Cubic ZnIr2Se4 from first principles

The starting structure is a calculated one from the Open Quantum Materials Database.

The geometry is from r2SCAN (our DFT code, 500 eV cutoff) under symmetry constraints. Single-point runs followed with the hybrid HSE06 (VASP).

Computing times, on virtual CPUs of a shared AMD EPYC server
Method | k-points | One run
r2SCAN (our DFT code) | 4×4×4 | 42 s on 1 CPU
LAK (VASP) | 4×4×4 | not given
rMGGAC (VASP) | 4×4×4 | not given
SCAN0 (VASP) | 2×2×2 | not given
HSE06 (VASP) | 2×2×2 | not given
One run is the wall time to compute the 14-atom cell from scratch, at fixed geometry with those k-points, plus any analysis of its bands, orbitals and charges, which differs between methods.

Spin-orbit coupling is left out of the properties listed below, though the crystal holds Ir. For the thermal conductivity, force constants were fitted to randomly displaced supercells, with k-meshes of their own, for the phonons' Boltzmann equation with three-phonon, four-phonon and isotope scattering. The crystal is perfect, ordered and at its 0 K volume, and conduction and scattering by electrons are left out. With r2SCAN or PBEsol, half of about 90 measured crystals came within a fifth and nine in ten within a factor of 2, not counting the softest and most anharmonic, for which no value is given. A learned potential lacks long-range dipole forces, and is typically 10 to 25% from DFT.

The crystal is cubic (Fd-3m). Its primitive cell in extended XYZ format, in Å:
14
Lattice="0 5.2499 5.2499 5.2499 0 5.2499 5.2499 5.2499 0" pbc="T T T"
Zn 7.875 7.875 7.875
Zn 5.25 5.25 5.25
Se 9.325 9.325 9.325
Se 3.799 3.799 3.799
Se 3.799 6.701 6.701
Se 9.325 6.424 6.424
Se 6.424 6.424 9.325
Se 6.701 6.701 3.799
Se 6.701 3.799 6.701
Se 6.424 9.325 6.424
Ir 1.312 1.312 1.312
Ir 1.312 3.937 3.937
Ir 3.937 3.937 1.312
Ir 3.937 1.312 3.937

Property | r2SCAN | HSE06
Band gap (eV) | 0.90 | 1.67
Formation energy (eV/atom) | −0.483 | n/a
Volume per atom (Å³) | 20.67 | n/a
Mean lattice thermal conductivity at 300 K (W/(m K)) | 17.5 | n/a

In r2SCAN the gap is nearly direct; the valence edge is mainly Ir d and Se p. SCAN0 typically makes a semiconductor's gap 0.7 eV too wide. The hybrid SCAN0 in the program VASP disagrees on the band gap, giving 2.47 eV. Local-orbital PBEsol in the program CP2K disagrees on the formation energy, giving −0.308 eV/atom.

At 0 K, r2SCAN finds no imaginary vibration at the zone centre.